Relaxed structures: ZrSiC2

Films of ZrSiC2 with (10-10) faces were cut to different thicknesses. Each has the bulk's composition, and bare surfaces. Indices refer to the conventional cell of the ordered crystal (P63mc). The in-plane lattice was held at the bulk's, and all atoms relaxed.

The (10-10) surface of ZrSiC2 (P63mc), 8.6 Å film, relaxed in PBEsol:
24
Lattice="3.2845 0 0 0 11.2276 0 0 0 20.6369" pbc="T T F"
Zr 0 0.983 6.172
C 1.642 11.055 6.82
Si 1.642 9.375 7.533
C 0 2.471 7.582
C 1.642 5.237 7.922
C 0 8.616 8.01
Si 1.642 3.45 8.155
Zr 0 6.311 8.647
Zr 1.642 0.889 9.013
Si 0 9.207 9.877
C 0 11.064 9.893
C 1.642 2.883 10.036
C 1.642 8.496 10.601
C 0 5.45 10.744
Si 0 3.594 10.76
Zr 1.642 6.502 11.624
Zr 0 0.698 11.99
Si 1.642 9.064 12.482
C 0 3.002 12.627
C 1.642 10.851 12.715
Si 1.642 3.762 13.104
C 0 8.085 13.055
C 1.642 5.441 13.817
Zr 0 6.597 14.465

The (10-10) surface of ZrSiC2 (P63mc), 11.5 Å film, relaxed in PBEsol:
32
Lattice="3.2845 0 0 0 11.2276 0 0 0 23.5008" pbc="T T F"
Zr 0 0.852 6.188
C 1.642 10.944 6.875
C 0 2.388 7.558
Si 1.642 9.33 7.724
C 1.642 5.173 7.771
Si 1.642 3.411 8.098
C 0 8.562 8.231
Zr 0 6.218 8.526
Zr 1.642 0.915 8.994
C 0 11.076 9.881
C 1.642 2.924 10.029
Si 0 9.216 10.099
C 0 5.553 10.64
Si 0 3.671 10.783
C 1.642 8.658 10.92
Zr 1.642 6.499 11.624
Zr 0 0.885 11.877
C 0 3.044 12.581
Si 1.642 9.285 12.717
C 1.642 11.167 12.861
Si 1.642 3.602 13.402
C 0 8.538 13.472
C 1.642 5.462 13.62
Zr 0 6.529 14.507
Zr 1.642 0.604 14.975
C 1.642 2.948 15.27
Si 0 9.025 15.402
C 0 10.787 15.73
Si 0 3.716 15.777
C 1.642 8.002 15.943
C 0 5.331 16.626
Zr 1.642 6.466 17.313

The (10-10) surface of ZrSiC2 (P63mc), 14.3 Å film, relaxed in PBEsol:
40
Lattice="3.2845 0 0 0 11.2276 0 0 0 26.3646" pbc="T T F"
Zr 0 0.773 6.213
C 1.642 10.864 6.894
C 0 2.306 7.604
C 1.642 5.094 7.756
Si 1.642 9.298 7.841
Si 1.642 3.348 8.141
C 0 8.501 8.332
Zr 0 6.152 8.49
Zr 1.642 0.864 8.99
C 0 11.011 9.856
C 1.642 2.863 10.1
Si 0 9.167 10.199
C 0 5.534 10.603
Si 0 3.676 10.839
C 1.642 8.644 11.06
Zr 1.642 6.471 11.589
Zr 0 0.976 11.802
C 0 3.126 12.67
C 1.642 0.008 12.753
Si 1.642 9.331 12.845
Si 1.642 3.718 13.519
C 1.642 5.622 13.612
C 0 8.74 13.695
Zr 0 6.589 14.563
Zr 1.642 0.857 14.776
C 1.642 3.03 15.305
Si 0 9.29 15.525
C 0 11.148 15.762
Si 0 3.554 16.166
C 1.642 8.477 16.265
C 0 5.397 16.509
Zr 1.642 6.478 17.374
Zr 0 0.538 17.875
C 0 2.887 18.033
Si 1.642 8.962 18.224
Si 1.642 3.684 18.524
C 1.642 10.708 18.608
C 0 7.92 18.761
C 1.642 5.25 19.471
Zr 0 6.387 20.151
